Relaxed structures: Sc5PSe4

Films of Sc5PSe4 with (100) faces were cut to different thicknesses. Each has the bulk's composition, and bare surfaces. Indices refer to the conventional cell of the ordered crystal (I4/m). On the cubic axes of the simpler crystal in which P and Se aren't told apart, (100) is of the type {310}. The in-plane lattice was held at the bulk's, and all atoms relaxed.

The (100) surface of Sc5PSe4 (I4/m), 4.3 Å film, relaxed in r2SCAN:
10
Lattice="5.4182 0 0 0 8.6232 0 0 0 16.7504" pbc="T T F"
Se 0 0.603 6.403
Sc 2.709 0.607 6.899
Se 2.709 6.757 7.454
Sc 0 6.834 7.96
P 0 4.312 8.375
Sc 2.709 4.312 8.375
Sc 0 1.789 8.79
Se 2.709 1.866 9.297
Sc 2.709 8.017 9.851
Se 0 8.021 10.347

The (100) surface of Sc5PSe4 (I4/m), 4.3 Å film, relaxed in PBEsol:
10
Lattice="5.3583 0 0 0 8.5051 0 0 0 16.7504" pbc="T T F"
Se 0 0.621 6.416
Sc 2.679 0.636 6.914
Se 2.679 6.675 7.432
Sc 0 6.756 7.944
P 0 4.253 8.375
Sc 2.679 4.253 8.375
Sc 0 1.749 8.806
Se 2.679 1.83 9.318
Sc 2.679 7.869 9.837
Se 0 7.884 10.334

The (100) surface of Sc5PSe4 (I4/m), 8.5 Å film, relaxed in r2SCAN:
20
Lattice="5.4182 0 0 0 8.6232 0 0 0 21.0072" pbc="T T F"
Se 0 0.736 6.506
Sc 2.709 0.615 6.938
Se 2.709 6.75 7.396
Sc 0 6.792 7.699
P 0 4.32 8.277
Sc 2.709 4.355 8.513
Sc 0 1.931 9.05
Se 2.709 1.715 9.281
Sc 2.709 7.739 10.149
Se 0 7.819 10.051
Sc 0 5.195 10.858
Se 2.709 5.116 10.956
Se 0 2.596 11.726
Sc 2.709 2.381 11.957
Sc 0 8.579 12.494
P 2.709 8.615 12.73
Sc 2.709 6.143 13.308
Se 0 6.185 13.611
Sc 0 3.696 14.069
Se 2.709 3.576 14.501

The (100) surface of Sc5PSe4 (I4/m), 8.5 Å film, relaxed in PBEsol:
20
Lattice="5.3583 0 0 0 8.5051 0 0 0 21.0072" pbc="T T F"
Se 0 0.748 6.538
Sc 2.679 0.624 6.977
Se 2.679 6.66 7.43
Sc 0 6.722 7.729
P 0 4.258 8.293
Sc 2.679 4.288 8.528
Sc 0 1.883 9.073
Se 2.679 1.683 9.31
Sc 2.679 7.613 10.149
Se 0 7.729 10.059
Se 2.679 5.028 10.948
Sc 0 5.145 10.858
Se 0 2.57 11.697
Sc 2.679 2.369 11.934
Sc 0 8.469 12.479
P 2.679 8.5 12.715
Sc 2.679 6.036 13.278
Se 0 6.098 13.577
Sc 0 3.628 14.03
Se 2.679 3.504 14.469

The (100) surface of Sc5PSe4 (I4/m), 12.8 Å film, relaxed in r2SCAN:
30
Lattice="5.4182 0 0 0 8.6232 0 0 0 25.2641" pbc="T T F"
Se 0 0.717 6.434
Sc 2.709 0.614 6.849
Se 2.709 6.757 7.372
Sc 0 6.822 7.686
P 0 4.323 8.241
Sc 2.709 4.382 8.501
Sc 0 1.899 8.962
Se 2.709 1.726 9.182
Se 0 7.824 10.081
Sc 2.709 7.76 10.09
Sc 0 5.14 10.755
Se 2.709 5.15 11.005
Sc 2.709 2.379 11.768
Se 0 2.603 11.758
Sc 0 0 12.632
P 2.709 0 12.632
Se 0 6.02 13.506
Sc 2.709 6.245 13.496
Se 2.709 3.473 14.259
Sc 0 3.483 14.509
Se 0 0.799 15.183
Sc 2.709 0.863 15.174
Se 2.709 6.897 16.082
Sc 0 6.725 16.302
Sc 2.709 4.241 16.763
P 0 4.3 17.023
Sc 0 1.801 17.578
Se 2.709 1.866 17.892
Sc 2.709 8.009 18.415
Se 0 7.906 18.83

The (100) surface of Sc5PSe4 (I4/m), 12.8 Å film, relaxed in PBEsol:
30
Lattice="5.3583 0 0 0 8.5051 0 0 0 25.2641" pbc="T T F"
Se 0 0.731 6.5
Sc 2.679 0.619 6.909
Se 2.679 6.661 7.418
Sc 0 6.745 7.738
P 0 4.259 8.281
Sc 2.679 4.315 8.547
Sc 0 1.855 9.034
Se 2.679 1.696 9.228
Sc 2.679 7.637 10.111
Se 0 7.727 10.113
Sc 0 5.08 10.778
Se 2.679 5.072 11.027
Sc 2.679 2.367 11.775
Se 0 2.573 11.777
Sc 0 0 12.632
P 2.679 0 12.632
Se 0 5.932 13.488
Sc 2.679 6.138 13.489
Se 2.679 3.433 14.237
Sc 0 3.425 14.486
Se 0 0.778 15.151
Sc 2.679 0.868 15.153
Se 2.679 6.809 16.036
Sc 0 6.65 16.231
Sc 2.679 4.19 16.717
P 0 4.246 16.983
Sc 0 1.76 17.526
Se 2.679 1.844 17.846
Sc 2.679 7.886 18.355
Se 0 7.774 18.764

The (100) surface of Sc5PSe4 (I4/m), 17.0 Å film, relaxed in r2SCAN:
40
Lattice="5.4182 0 0 0 8.6232 0 0 0 29.5209" pbc="T T F"
Se 0 0.726 6.428
Sc 2.709 0.638 6.85
Se 2.709 6.782 7.387
Sc 0 6.829 7.678
P 0 4.334 8.221
Sc 2.709 4.382 8.496
Sc 0 1.918 8.953
Se 2.709 1.727 9.177
Se 0 7.837 10.059
Sc 2.709 7.782 10.158
Sc 0 5.156 10.754
Se 2.709 5.147 10.972
Se 0 2.619 11.747
Sc 2.709 2.406 11.764
Sc 0 0.018 12.613
P 2.709 0.008 12.605
Se 0 6.02 13.448
Sc 2.709 6.233 13.416
Se 2.709 3.481 14.294
Sc 0 3.492 14.499
Sc 2.709 0.82 15.022
Se 0 0.83 15.227
Sc 0 6.702 16.105
Se 2.709 6.915 16.073
P 0 4.304 16.916
Sc 2.709 4.294 16.908
Se 2.709 1.692 17.774
Sc 0 1.906 17.757
Se 0 7.788 18.549
Sc 2.709 7.779 18.767
Sc 0 5.153 19.363
Se 2.709 5.098 19.462
Se 0 2.584 20.344
Sc 2.709 2.394 20.568
Sc 0 8.552 21.025
P 2.709 8.601 21.3
Sc 2.709 6.106 21.843
Se 0 6.153 22.134
Sc 0 3.674 22.671
Se 2.709 3.585 23.092

The (100) surface of Sc5PSe4 (I4/m), 17.0 Å film, relaxed in PBEsol:
40
Lattice="5.3583 0 0 0 8.5051 0 0 0 29.5209" pbc="T T F"
Se 0 0.746 6.532
Sc 2.679 0.64 6.944
Se 2.679 6.682 7.459
Sc 0 6.757 7.763
P 0 4.273 8.292
Sc 2.679 4.318 8.574
Sc 0 1.886 9.066
Se 2.679 1.701 9.254
Se 0 7.747 10.12
Sc 2.679 7.656 10.188
Sc 0 5.103 10.806
Se 2.679 5.073 11.026
Sc 2.679 2.394 11.799
Se 0 2.592 11.79
Sc 0 0.019 12.641
P 2.679 0.006 12.628
Se 0 5.933 13.455
Sc 2.679 6.132 13.452
Se 2.679 3.442 14.297
Sc 0 3.43 14.488
Sc 2.679 0.822 15.033
Se 0 0.81 15.224
Sc 0 6.625 16.069
Se 2.679 6.825 16.066
P 0 4.246 16.893
Sc 2.679 4.233 16.88
Se 2.679 1.66 17.731
Sc 0 1.858 17.722
Se 0 7.685 18.495
Sc 2.679 7.654 18.714
Sc 0 5.101 19.333
Se 2.679 5.01 19.401
Se 0 2.552 20.267
Sc 2.679 2.367 20.455
Sc 0 8.44 20.947
P 2.679 8.485 21.229
Sc 2.679 6.001 21.758
Se 0 6.075 22.062
Sc 0 3.612 22.577
Se 2.679 3.507 22.989
